Relaxed structures: Ba4ICl7

In Ba4ICl7, every Ba atom was replaced by Sr, Hg or Pb. Each began in the structure of Ba4ICl7, and the atoms and the lattice relaxed within its symmetry.

Ba4ICl7 (Pm), relaxed in PBE+D3(BJ) (VASP):
{"group": "Pm", "cell": {"a": 8.068, "b": 4.751, "c": 9.487, "beta": 90.36}, "sites": [["Ba", "1a", 0.2426, 0, 0.3795], ["Ba", "1a", 0.7393, 0, 0.131], ["Ba", "1b", 0.2727, 0.5, 0.8797], ["Ba", "1b", 0.7424, 0.5, 0.6122], ["Cl", "1a", 0.3588, 0, 0.072], ["Cl", "1a", 0.4721, 0, 0.6669], ["Cl", "1a", 0.8574, 0, 0.4325], ["Cl", "1b", 0.0291, 0.5, 0.1716], ["Cl", "1b", 0.1473, 0.5, 0.5653], ["Cl", "1b", 0.5271, 0.5, 0.3298], ["Cl", "1b", 0.6441, 0.5, 0.9346], ["I", "1a", 0.9671, 0, 0.8248]]}

Ba4ICl7 (Pm), relaxed in r2SCAN+SOC (our DFT code):
{"group": "Pm", "cell": {"a": 8.152, "b": 4.79, "c": 9.555, "beta": 90.36}, "sites": [["Ba", "1a", 0.2413, 0, 0.379], ["Ba", "1a", 0.7379, 0, 0.1313], ["Ba", "1b", 0.2734, 0.5, 0.8794], ["Ba", "1b", 0.7434, 0.5, 0.6121], ["Cl", "1a", 0.3593, 0, 0.0717], ["Cl", "1a", 0.4725, 0, 0.6662], ["Cl", "1a", 0.8571, 0, 0.4324], ["Cl", "1b", 0.0294, 0.5, 0.1727], ["Cl", "1b", 0.1474, 0.5, 0.5647], ["Cl", "1b", 0.5275, 0.5, 0.33], ["Cl", "1b", 0.6431, 0.5, 0.935], ["I", "1a", 0.9677, 0, 0.8255]]}

Ba4ICl7 (Pm), relaxed in vdW-DF-cx (SIESTA):
{"group": "Pm", "cell": {"a": 8.041, "b": 4.765, "c": 9.481, "beta": 90.2}, "sites": [["Ba", "1a", 0.2424, 0, 0.3799], ["Ba", "1a", 0.7395, 0, 0.1306], ["Ba", "1b", 0.2725, 0.5, 0.8803], ["Ba", "1b", 0.7425, 0.5, 0.612], ["Cl", "1a", 0.3585, 0, 0.0716], ["Cl", "1a", 0.4707, 0, 0.6687], ["Cl", "1a", 0.8565, 0, 0.4328], ["Cl", "1b", 0.0305, 0.5, 0.1727], ["Cl", "1b", 0.1466, 0.5, 0.5656], ["Cl", "1b", 0.5278, 0.5, 0.328], ["Cl", "1b", 0.6454, 0.5, 0.9346], ["I", "1a", 0.967, 0, 0.8234]]}

Sr4ICl7 (Pm), relaxed in vdW-DF-cx (SIESTA):
{"group": "Pm", "cell": {"a": 7.788, "b": 4.523, "c": 9.103, "beta": 90.8}, "sites": [["Cl", "1a", 0.3578, 0, 0.0728], ["Cl", "1a", 0.4763, 0, 0.6647], ["Cl", "1a", 0.8561, 0, 0.4316], ["Cl", "1b", 0.0268, 0.5, 0.1728], ["Cl", "1b", 0.1512, 0.5, 0.5638], ["Cl", "1b", 0.5256, 0.5, 0.3314], ["Cl", "1b", 0.6419, 0.5, 0.9345], ["I", "1a", 0.969, 0, 0.8292], ["Sr", "1a", 0.2404, 0, 0.3778], ["Sr", "1a", 0.7363, 0, 0.132], ["Sr", "1b", 0.2758, 0.5, 0.8782], ["Sr", "1b", 0.7429, 0.5, 0.6111]]}

Pb4ICl7 (Pm), relaxed in PBE+D3(BJ) (VASP):
{"group": "Pm", "cell": {"a": 7.72, "b": 4.541, "c": 9.267, "beta": 90.63}, "sites": [["Cl", "1a", 0.3488, 0, 0.0874], ["Cl", "1a", 0.495, 0, 0.6525], ["Cl", "1a", 0.869, 0, 0.4201], ["Cl", "1b", 0.0088, 0.5, 0.1556], ["Cl", "1b", 0.1597, 0.5, 0.5705], ["Cl", "1b", 0.5289, 0.5, 0.3362], ["Cl", "1b", 0.6258, 0.5, 0.9323], ["I", "1a", 0.9624, 0, 0.8199], ["Pb", "1a", 0.2679, 0, 0.4092], ["Pb", "1a", 0.7481, 0, 0.1102], ["Pb", "1b", 0.2459, 0.5, 0.9169], ["Pb", "1b", 0.7396, 0.5, 0.5893]]}

Pb4ICl7 (Pm), relaxed in r2SCAN+SOC (our DFT code):
{"group": "Pm", "cell": {"a": 7.864, "b": 4.567, "c": 9.528, "beta": 91.26}, "sites": [["Cl", "1a", 0.3497, 0, 0.0929], ["Cl", "1a", 0.5021, 0, 0.6433], ["Cl", "1a", 0.869, 0, 0.4168], ["Cl", "1b", 0.01, 0.5, 0.1555], ["Cl", "1b", 0.1619, 0.5, 0.5694], ["Cl", "1b", 0.5279, 0.5, 0.339], ["Cl", "1b", 0.6218, 0.5, 0.9381], ["I", "1a", 0.9627, 0, 0.823], ["Pb", "1a", 0.2693, 0, 0.4181], ["Pb", "1a", 0.7482, 0, 0.098], ["Pb", "1b", 0.2378, 0.5, 0.9338], ["Pb", "1b", 0.7398, 0.5, 0.5721]]}

Pb4ICl7 (Pm), relaxed in vdW-DF-cx (SIESTA):
{"group": "Pm", "cell": {"a": 7.707, "b": 4.579, "c": 9.235, "beta": 90.2}, "sites": [["Cl", "1a", 0.3527, 0, 0.0824], ["Cl", "1a", 0.485, 0, 0.6585], ["Cl", "1a", 0.8656, 0, 0.4246], ["Cl", "1b", 0.0162, 0.5, 0.1607], ["Cl", "1b", 0.1551, 0.5, 0.5681], ["Cl", "1b", 0.5293, 0.5, 0.3325], ["Cl", "1b", 0.6327, 0.5, 0.9318], ["I", "1a", 0.9649, 0, 0.82], ["Pb", "1a", 0.262, 0, 0.4017], ["Pb", "1a", 0.7496, 0, 0.1162], ["Pb", "1b", 0.252, 0.5, 0.9071], ["Pb", "1b", 0.7349, 0.5, 0.5965]]}

Sr4ICl7 (Pm), held on the lattice of Ba4ICl7, relaxed in LDA (our DFT code):
{"group": "Pm", "cell": {"a": 7.872, "b": 4.63, "c": 9.286, "beta": 90.26}, "sites": [["Cl", "1a", 0.337, 0, 0.0988], ["Cl", "1a", 0.5265, 0, 0.6348], ["Cl", "1a", 0.8879, 0, 0.4144], ["Cl", "1b", 0.1734, 0.5, 0.58], ["Cl", "1b", 0.534, 0.5, 0.3314], ["Cl", "1b", 0.606, 0.5, 0.9298], ["Cl", "1b", 0.9769, 0.5, 0.1426], ["I", "1a", 0.9592, 0, 0.821], ["Sr", "1a", 0.2734, 0, 0.4123], ["Sr", "1a", 0.7278, 0, 0.1217], ["Sr", "1b", 0.2398, 0.5, 0.9218], ["Sr", "1b", 0.7582, 0.5, 0.5914]]}

Sr4ICl7 (Pm), held on the lattice of Ba4ICl7, relaxed in vdW-DF-cx (SIESTA):
{"group": "Pm", "cell": {"a": 8.047, "b": 4.756, "c": 9.485, "beta": 90.22}, "sites": [["Cl", "1a", 0.3458, 0, 0.0926], ["Cl", "1a", 0.5091, 0, 0.6429], ["Cl", "1a", 0.8747, 0, 0.4186], ["Cl", "1b", 0.1651, 0.5, 0.5735], ["Cl", "1b", 0.5299, 0.5, 0.3324], ["Cl", "1b", 0.6181, 0.5, 0.929], ["Cl", "1b", 0.994, 0.5, 0.1494], ["I", "1a", 0.9658, 0, 0.8219], ["Sr", "1a", 0.2637, 0, 0.4073], ["Sr", "1a", 0.736, 0, 0.1212], ["Sr", "1b", 0.2501, 0.5, 0.9159], ["Sr", "1b", 0.7474, 0.5, 0.5953]]}
